Relaxed structures: SnSSe

In a sheet of SnSSe, every Sn atom was replaced by Ge, Zr, W or Pt. Each began in the structure of SnSSe, and the atoms and the in-plane lattice relaxed within its symmetry.

A sheet of WSSe, held on the lattice of SnSSe, relaxed in PBEsol (GPAW):
3
Lattice="3.7199 0 0 -1.86 3.2215 0 0 0 16.0733" pbc="T T F"
Se 1.86 1.074 6.648
W 0 0 8.153
S 0 2.148 9.383
